Crystal record: InGa2Sb3N6 (Amm2)

This crystal was built from InGa2Al3N6 (Amm2; itself made from AlN by substitution) by replacing Al by Sb.

The geometry is from r2SCAN (VASP, 520 eV cutoff) under symmetry constraints. Values from PBEsol (VASP) and the machine-learned potential PET-OMat-S follow a separate relaxation.

Computing times, on virtual CPUs of a shared Intel Xeon server
Method | k-points | One run
r2SCAN (VASP) | 10×8×10 | 4.8 min on 8 CPUs
PBEsol (VASP) | 10×8×10 | 3.3 min on 6 CPUs
TPSS (VASP) | 10×8×10 | 7 min on 8 CPUs
r2SCAN-L (VASP) | 10×8×10 | 7.4 min on 6 CPUs
HSE06 (VASP) | 6×4×6 | 1.9 h on 16 CPUs
PET-OMat-S | n/a | under 1 s on 1 CPU
One run is the wall time to compute the 12-atom cell from scratch, at fixed geometry with those k-points, plus any analysis of its bands, orbitals and charges, which differs between methods.

An atom moved by 0.8 Å as the cell relaxed, so its bonds may not be those that it was built with. The cell's proportions changed by 44% as it relaxed. A machine-learned potential finds that this structure, once disturbed, distorts and gains at least 126 meV per atom. The density of states is a broadened average over interpolated bands, and can be 20% or more from the value at the Fermi level itself.

{"space_group": "Amm2 (No. 38)", "abc_angstrom": [4.399, 3.318, 25.344], "angles": [90, 90, 90], "sites": [["N", "2a", 0, 0, 0.4415], ["N", "2b", 0.5, 0, 0.8892], ["N", "2a", 0, 0, 0.817], ["N", "2b", 0.5, 0, 0.2579], ["N", "2a", 0, 0, 0.0663], ["N", "2b", 0.5, 0, 0.5402], ["Sb", "2b", 0.5, 0, 0.4486], ["Sb", "2b", 0.5, 0, 0.805], ["Sb", "2b", 0.5, 0, 0.0936], ["Ga", "2a", 0, 0, 0.8918], ["Ga", "2a", 0, 0, 0.5304], ["In", "2a", 0, 0, 0.2183]]}

At 0 K, PET-OMat-S finds it unstable, with imaginary vibration at the zone centre (down to 166i cm⁻¹). In r2SCAN it is unstable against its elements.

Property | r2SCAN | PBEsol | PET-OMat-S
Formation energy (eV/atom) | 0.356 | 0.329 | 0.411
Volume per atom (Å³) | 15.41 | 15.07 | 15.95
Density of states within 0.4 eV of E_F (states/eV per atom) | 0.15 | 0.17 | n/a

It has no band gap in r2SCAN.